Relaxed structures: TaV3O10

The amount of N in TaV3O10 was varied, by putting it in place of one O atom (next to 1 V) in cells of 28 and 14 atoms. In each cell the atoms and the lattice relaxed.

TaV3O10 (P-4m2), relaxed in rVV10:
{"group": "P-4m2", "cell": {"a": 6.696, "c": 4.152}, "sites": [["O", "2g", 0, 0.5, 0.7329], ["O", "4j", 0, 0.2162, 0.2695], ["O", "4k", 0.2724, 0.5, 0.2402], ["Ta", "1c", 0.5, 0.5, 0.5], ["V", "1d", 0, 0, 0.5], ["V", "2g", 0, 0.5, 0.3453]]}

TaV3O10 (P-4m2), relaxed in r2SCAN+rVV10:
{"group": "P-4m2", "cell": {"a": 6.605, "c": 4.115}, "sites": [["O", "2g", 0, 0.5, 0.7325], ["O", "4j", 0, 0.2163, 0.27], ["O", "4k", 0.2722, 0.5, 0.2409], ["Ta", "1c", 0.5, 0.5, 0.5], ["V", "1d", 0, 0, 0.5], ["V", "2g", 0, 0.5, 0.3466]]}

TaV3O10 (P-4m2), relaxed in HSE06+D3(BJ):
{"group": "P-4m2", "cell": {"a": 6.557, "c": 4.221}, "sites": [["O", "2g", 0, 0.5, 0.7248], ["O", "4j", 0, 0.2159, 0.2774], ["O", "4k", 0.2715, 0.5, 0.2477], ["Ta", "1c", 0.5, 0.5, 0.5], ["V", "1d", 0, 0, 0.5], ["V", "2g", 0, 0.5, 0.3549]]}

N substituting for O (next to 1 V) in TaV3O10 (P-4m2), 5% N, spin-polarized, relaxed in r2SCAN+D3(BJ):
{"group": "Fmm2", "cell": {"a": 13.114, "b": 13.261, "c": 8.19}, "sites": [["N", "4a", 0, 0, 0.8854], ["O", "4a", 0, 0, 0.3898], ["O", "8b", 0.25, 0.25, 0.1165], ["O", "8c", 0, 0.1401, 0.63], ["O", "8c", 0, 0.1415, 0.0882], ["O", "8d", 0.1375, 0, 0.1529], ["O", "8d", 0.1414, 0, 0.6123], ["O", "16e", 0.1073, 0.2302, 0.3818], ["O", "16e", 0.2304, 0.1167, 0.8725], ["Ta", "8d", 0.2391, 0, 0.9969], ["V", "4a", 0, 0, 0.091], ["V", "4a", 0, 0, 0.5838], ["V", "8b", 0.25, 0.25, 0.4228], ["V", "8c", 0, 0.2403, 0.4968]]}

N substituting for O (next to 1 V) in TaV3O10 (P-4m2), 5% N, spin-polarized, relaxed in rVV10:
{"group": "Fmm2", "cell": {"a": 13.318, "b": 13.471, "c": 8.175}, "sites": [["N", "4a", 0, 0, 0.885], ["O", "4a", 0, 0, 0.3888], ["O", "8b", 0.25, 0.25, 0.1176], ["O", "8c", 0, 0.1402, 0.6308], ["O", "8c", 0, 0.1416, 0.0911], ["O", "8d", 0.1381, 0, 0.1532], ["O", "8d", 0.1412, 0, 0.6151], ["O", "16e", 0.107, 0.2319, 0.3802], ["O", "16e", 0.2321, 0.1167, 0.8708], ["Ta", "8d", 0.2402, 0, 0.9966], ["V", "4a", 0, 0, 0.0919], ["V", "4a", 0, 0, 0.5863], ["V", "8b", 0.25, 0.25, 0.4206], ["V", "8c", 0, 0.241, 0.4972]]}

N substituting for O (next to 1 V) in TaV3O10 (P-4m2), 5% N, spin-polarized, relaxed in r2SCAN+rVV10:
{"group": "Fmm2", "cell": {"a": 13.104, "b": 13.263, "c": 8.082}, "sites": [["N", "4a", 0, 0, 0.8852], ["O", "4a", 0, 0, 0.3885], ["O", "8b", 0.25, 0.25, 0.1176], ["O", "8c", 0, 0.1398, 0.6335], ["O", "8c", 0, 0.1417, 0.0884], ["O", "8d", 0.1379, 0, 0.1561], ["O", "8d", 0.1419, 0, 0.6111], ["O", "16e", 0.1073, 0.2281, 0.3808], ["O", "16e", 0.2282, 0.1171, 0.8705], ["Ta", "8d", 0.2382, 0, 0.9954], ["V", "4a", 0, 0, 0.094], ["V", "4a", 0, 0, 0.5856], ["V", "8b", 0.25, 0.25, 0.421], ["V", "8c", 0, 0.2396, 0.4974]]}

N substituting for O (next to 1 V) in TaV3O10 (P-4m2), 5% N, spin-polarized, relaxed in HSE06+D3(BJ):
{"group": "Fmm2", "cell": {"a": 13.042, "b": 13.17, "c": 8.323}, "sites": [["N", "4a", 0, 0, 0.8873], ["O", "4a", 0, 0, 0.3928], ["O", "8b", 0.25, 0.25, 0.1135], ["O", "8c", 0, 0.1409, 0.624], ["O", "8c", 0, 0.1413, 0.0872], ["O", "8d", 0.1371, 0, 0.1488], ["O", "8d", 0.1403, 0, 0.6146], ["O", "16e", 0.1072, 0.2329, 0.3835], ["O", "16e", 0.2334, 0.1165, 0.8753], ["Ta", "8d", 0.2405, 0, 0.9991], ["V", "4a", 0, 0, 0.0869], ["V", "4a", 0, 0, 0.5805], ["V", "8b", 0.25, 0.25, 0.4259], ["V", "8c", 0, 0.2414, 0.4956]]}

N substituting for O (next to 1 V) in TaV3O10 (P-4m2), 10% N, spin-polarized, relaxed in r2SCAN+D3(BJ) (doubtful):
14
Lattice="0 0 4.1009 6.7033 0 0 0 6.5746 0" pbc="T T T"
O 0 1.395 1.026
O 1.785 3.287 1.043
O 4.918 3.287 1.043
O 0 5.179 1.026
N 3.352 0 1.134
V 0 3.287 1.419
V 0 0 1.979
Ta 3.352 3.287 2.057
V 3.352 0 2.825
O 1.48 0 2.881
O 5.223 0 2.881
O 0 3.287 3.004
O 3.352 1.853 3.194
O 3.352 4.722 3.194

N substituting for O (next to 1 V) in TaV3O10 (P-4m2), 10% N, spin-polarized, relaxed in rVV10:
14
Lattice="0 0 4.0737 6.801 0 0 0 6.6957 0" pbc="T T T"
O 0 1.427 1.014
O 1.817 3.348 1.011
O 4.984 3.348 1.011
O 0 5.269 1.014
N 3.401 0 1.131
V 0 3.348 1.383
V 0 0 1.97
Ta 3.401 3.348 2.037
V 3.401 0 2.827
O 1.487 0 2.891
O 5.314 0 2.891
O 0 3.348 2.992
O 3.401 1.881 3.171
O 3.401 4.815 3.171

N substituting for O (next to 1 V) in TaV3O10 (P-4m2), 10% N, spin-polarized, relaxed in r2SCAN+rVV10:
14
Lattice="0 0 4.063 6.7098 0 0 0 6.5741 0" pbc="T T T"
O 0 1.393 1.009
O 1.784 3.287 1.022
O 4.926 3.287 1.022
O 0 5.181 1.009
N 3.355 0 1.117
V 0 3.287 1.396
V 0 0 1.965
Ta 3.355 3.287 2.031
V 3.355 0 2.812
O 1.484 0 2.864
O 5.226 0 2.864
O 0 3.287 2.984
O 3.355 1.856 3.173
O 3.355 4.718 3.173

N substituting for O (next to 1 V) in TaV3O10 (P-4m2), 10% N, spin-polarized, relaxed in HSE06+D3(BJ):
14
Lattice="0 0 4.1428 6.6471 0 0 0 6.54 0" pbc="T T T"
O 0 1.388 1.053
O 1.77 3.27 1.067
O 4.877 3.27 1.067
O 0 5.152 1.053
N 3.324 0 1.165
V 0 3.27 1.452
V 0 0 1.99
Ta 3.324 3.27 2.09
V 3.324 0 2.833
O 1.464 0 2.89
O 5.183 0 2.89
O 0 3.27 3.014
O 3.324 1.836 3.217
O 3.324 4.704 3.217
